Magnetic moments of Fe5GaC2 (I4/mcm)

The starting structure is that of Mn5B2Si (I4/mcm), with Mn replaced by Fe, Si replaced by Ga, and B replaced by C.

VASP relaxed the atoms and the lattice in PBE, with PBE PAW potentials (C, Fe_pv, Ga_d), a 520 eV cutoff, Gaussian smearing of 0.1 eV and 7×7×7 k-points along the computed cell's own vectors. The spins are collinear and spin–orbit coupling is left out, so no moment has an orbital part. An atom's moment is the part within a sphere round it, so the atoms' moments needn't add up to the cell's. In a test, such moments on V to Ni lay typically 0.2 to 0.4 μB from measured ordered moments. In a test, a search of spin orders like the one below ended with antiparallel spins for three in four known antiferromagnets, and with parallel ones for seven in eight ferromagnets.

Computing times, on virtual CPUs of a shared Intel Xeon server
Method | k-points | Work | Runs | Total CPU time
PBE (VASP) | 7×7×7 | 1 cell of 16 atoms, relaxed | 6 | 21 h
A total includes any relaxation, mostly from another method's geometry, and further runs for band edges, spin states, other properties or references, whose cells and meshes can differ.

A machine-learned potential finds that the relaxed structure, once disturbed, distorts and gains about 51 meV per atom or more. The PBE formation energy is against the pure elements, each relaxed by the same method, and has no fitted corrections. In a test on known compounds, such values lay typically 0.05 eV per atom from measured enthalpies, and over 0.18 in one case of ten.

Property | Method and value
Net spin moment of the 16-atom cell | PBE gives 16.90 μB
Formation energy | PBE gives 0.217 eV/atom
Volume | PBE gives 9.94 Å³ per atom

In PBE the state given has parallel spins, and no gap or one of under 0.1 eV. Its spins started with sizes of 3 μB on Fe. The crystal was first relaxed from a start with parallel spins, and two other patterns of signs were then tried at that geometry. The first state is the one given. The nearest other had antiparallel spins that cancel, and lay 77 meV per atom of Fe above it. An order that wasn't tried may lie lower. The relaxation kept the symmetry of the atoms and their starting spins. Any distortions of under 0.02 Å were then averaged out.

As the formation energy is positive, the crystal is unstable against its elements in this method.

The crystal is tetragonal (I4/mcm). Its 16-atom cell in fractional coordinates:
a, b, c = 6.405, 6.405, 6.405 Å; α, β, γ = 127.86°, 127.86°, 76.85°
C 0.8479 0.3479 0.1958
C 0.1521 0.6521 0.8042
C 0.3479 0.1521 0.5
C 0.6521 0.8479 0.5
Fe 0.5 0.5 0
Fe 0 0 0
Fe 0.5236 0.0236 0.7982
Fe 0.2254 0.7254 0.2018
Fe 0.0236 0.2254 0.5
Fe 0.7254 0.5236 0.5
Fe 0.4764 0.9764 0.2018
Fe 0.7746 0.2746 0.7982
Fe 0.9764 0.7746 0.5
Fe 0.2746 0.4764 0.5
Ga 0.25 0.25 0
Ga 0.75 0.75 0

Spin moments in μB, in the same order of atoms:
PBE: −0.11 −0.11 −0.11 −0.11 1.97 1.97 1.75 1.75 1.75 1.75 1.75 1.75 1.75 1.75 −0.12 −0.12